Hexagonal TaMo2N3 from first principles

This crystal was modelled from TaMo2N3 (P-6m2; itself made from MoN by substitution) by rearranging the Mo and Ta atoms into a pattern of space group P63/mmc.

How was it computed?
The geometry is from PBEsol (VASP, 520 eV cutoff) under symmetry constraints. Values from PBE+SOC (our DFT code) and the machine-learned potential PET-MAD-S 1.6 follow a separate relaxation.

Computing times, on virtual CPUs of a shared Intel Xeon (Granite Rapids) server
Method | k-points | One run
PBEsol (VASP) | 13×13×2 | not given
PBE+SOC (our DFT code) | 13×13×2 | 84 s on 2 CPUs
r2SCAN (our DFT code) | 13×13×2 | 40 s on 1 CPU
PET-MAD-S 1.6 | n/a | under 1 s on 1 CPU
One run is the wall time to compute the 12-atom cell from scratch, at fixed geometry with those k-points, plus any analysis of its bands, orbitals and charges, which differs between methods.

A machine-learned potential finds that this structure, once disturbed, distorts and gains at least 5 meV per atom. The density of states is a broadened average over interpolated bands, and can be 20% or more from the value at the Fermi level itself. The k-mesh alone can make changes of about 3% in the density of states, so its trend here is hardly resolved.

Where are the atoms?
The crystal is hexagonal (P63/mmc). Its primitive cell in POSCAR format:
TaMo2N3
1.0
0 1.4287 -2.4745
0 1.4287 2.4745
17.1123 0 0
N Mo Ta
6 4 2
Direct
0.6667 0.3333 0.8295
0.3333 0.6667 0.9952
0.6667 0.3333 0.1638
0.3333 0.6667 0.3295
0.6667 0.3333 0.4952
0.3333 0.6667 0.6638
0 0 0.7479
0 0 0.2479
0 0 0.4111
0 0 0.9111
0 0 0.5795
0 0 0.0795

What does the calculation predict?
Property | Method and value
Formation energy (eV/atom) | PBEsol gives −0.799, PBE+SOC gives −0.555, PET-MAD-S 1.6 gives −0.708
Volume per atom (Å³) | PBEsol gives 10.08, PBE+SOC gives 10.35, PET-MAD-S 1.6 gives 10.28
Bulk modulus (GPa) | PET-MAD-S 1.6 gives 293
Density of states within 0.4 eV of E_F (states/eV per atom) | PBEsol gives 0.42, PBE+SOC gives 0.43

It has no band gap in PBEsol. Local-orbital PBEsol in the program SIESTA disagrees on the formation energy, giving −1.009 eV/atom.

What is known of its stability?
At 0 K, PET-MAD-S 1.6 finds it unstable, with imaginary vibration in a supercell of 48 atoms (down to 204i cm⁻¹).